Relaxed structures: PdNiSi2

In PdNiSi2, every Ni atom was replaced by V, Co or Pt. Each began in the structure of PdNiSi2, and the atoms and the lattice relaxed within its symmetry.

PdPtSi2 (Pmc21), held on the lattice of PdNiSi2, relaxed in PBE (VASP):
{"group": "Pmc2_1", "cell": {"a": 3.397, "b": 5.931, "c": 5.411}, "sites": [["Pd", "2a", 0, 0.0592, 0.508], ["Pt", "2b", 0.5, 0.4344, 0.4922], ["Si", "2a", 0, 0.325, 0.1713], ["Si", "2b", 0.5, 0.1743, 0.8285]]}
